Computed properties of Na4Zn3HgAs4 (I-42m)

This crystal was modelled from NaZnAs (P4/nmm) by replacing 25% of the Zn by Hg in an ordered pattern.

How was it computed?
Our DFT code relaxed the cell in r2SCAN, with our DFT code's soft PAW datasets, plane waves to 500 eV, Gaussian smearing of 0.1 eV. A copy was also relaxed with PBEsol (our DFT code) and the machine-learned potential PET-OMat-S.

Computing times, on virtual CPUs of a shared Intel Xeon (Granite Rapids) server
Method | k-points | One run
r2SCAN (our DFT code) | 5×5×5 | 3.3 min on 1 CPU
r2SCAN (GPAW) | 5×5×5 | not given
PBEsol (our DFT code) | 5×5×5 | 2 min on 1 CPU
r2SCAN+SOC (our DFT code) | 5×5×5 | 7.6 min on 4 CPUs
PET-OMat-S | n/a | under 1 s on 1 CPU
One run is the wall time to compute the 12-atom cell from scratch, at fixed geometry with those k-points, plus any analysis of its bands, orbitals and charges, which differs between methods.

Spin-orbit coupling is left out of the properties listed below, though the crystal holds Hg.

Where are the atoms?
data_Na4Zn3HgAs4
_symmetry_space_group_name_H-M 'I-42m'
_symmetry_Int_Tables_number 121
_cell_length_a 5.961
_cell_length_b 5.961
_cell_length_c 14.228
_cell_angle_alpha 90
_cell_angle_beta 90
_cell_angle_gamma 90
loop_
_atom_site_label
_atom_site_fract_x
_atom_site_fract_y
_atom_site_fract_z
Na1 0.2408 0.2408 0.1752
Hg1 0 0 0
Zn1 0 0 0.5
Zn2 0 0.5 0
As1 0.235 0.235 0.3882

What is known of its stability?
At 0 K, PBEsol finds no imaginary vibration at the zone centre. Its r2SCAN energy of mixing from NaZnAs and NaHgAs in the P4/nmm structure is +12 meV/atom.

What does the calculation predict?
Band gap (eV): r2SCAN gives 0.43, PBEsol gives 0.00
Formation energy (eV/atom): r2SCAN gives −0.458, PBEsol gives −0.340, PET-OMat-S gives −0.336
Volume per atom (Å³): r2SCAN gives 21.07, PBEsol gives 20.80, PET-OMat-S gives 21.93
Bulk modulus (GPa): PBEsol gives 41, PET-OMat-S gives 36
Harmonic-mean electron mass (m_e): r2SCAN gives 0.091

In r2SCAN the gap is direct in this ordered cell; the valence edge is mainly As p.